Monoclinic In6As2SbP3 from first principles

In6As2SbP3 was built from In3AsSb2 (Cmc21; itself made from InSb by substitution) by replacing 75% of the Sb by P in an ordered pattern.

Method
The geometry is from PBE (420 eV cutoff) under symmetry constraints. Values from the machine-learned potential PET-OMat-S follow a separate relaxation.

Computing times, on virtual CPUs of a shared Intel Xeon (Granite Rapids) server
Method | k-points | One run
PBE | 8×8×2 | 4.3 min on 1 CPU
PET-OMat-S | n/a | under 1 s on 1 CPU
One run is the wall time to compute the 12-atom cell from scratch, at fixed geometry with those k-points, plus any analysis of its bands, orbitals and charges, which differs between methods.

An atom moved by 0.8 Å as the cell relaxed, so its bonds may not be those that it was built with. The density of states is a broadened average over interpolated bands, and can be 20% or more from the value at the Fermi level itself. The formation energy's elemental references include orthorhombic P.

Structure
The crystal is monoclinic (Cm). Its primitive cell in extended XYZ format, in Å:
12
Lattice="2.8727 -2.8729 -0.0019 2.8727 2.8729 0.0019 0 0.0078 17.816" pbc="T T T"
As 2.873 -2.864 10.165
As 2.873 2.845 0.973
In 2.873 2.875 13.392
In 2.873 -2.834 4.865
In 2.873 0.008 10.659
In 2.873 -0.032 1.394
In 2.873 0.006 7.505
In 2.873 0.001 16.054
P 2.873 0.002 13.332
P 2.873 2.876 7.764
P 2.873 2.87 16.413
Sb 2.873 0.039 4.384

Properties
Method | Formation energy (eV/atom) | Volume per atom (Å³) | Bulk modulus (GPa) | Density of states within 0.4 eV of E_F (states/eV per atom)
PBE | 0.017 | 24.51 | n/a | 0.43
PET-OMat-S | 0.005 | 24.60 | 45 | n/a

It has no band gap in PBE, and the states at the Fermi level are mainly In p, P p and In s.

Stability
At 0 K, PET-OMat-S finds a vibration that is very soft or unstable.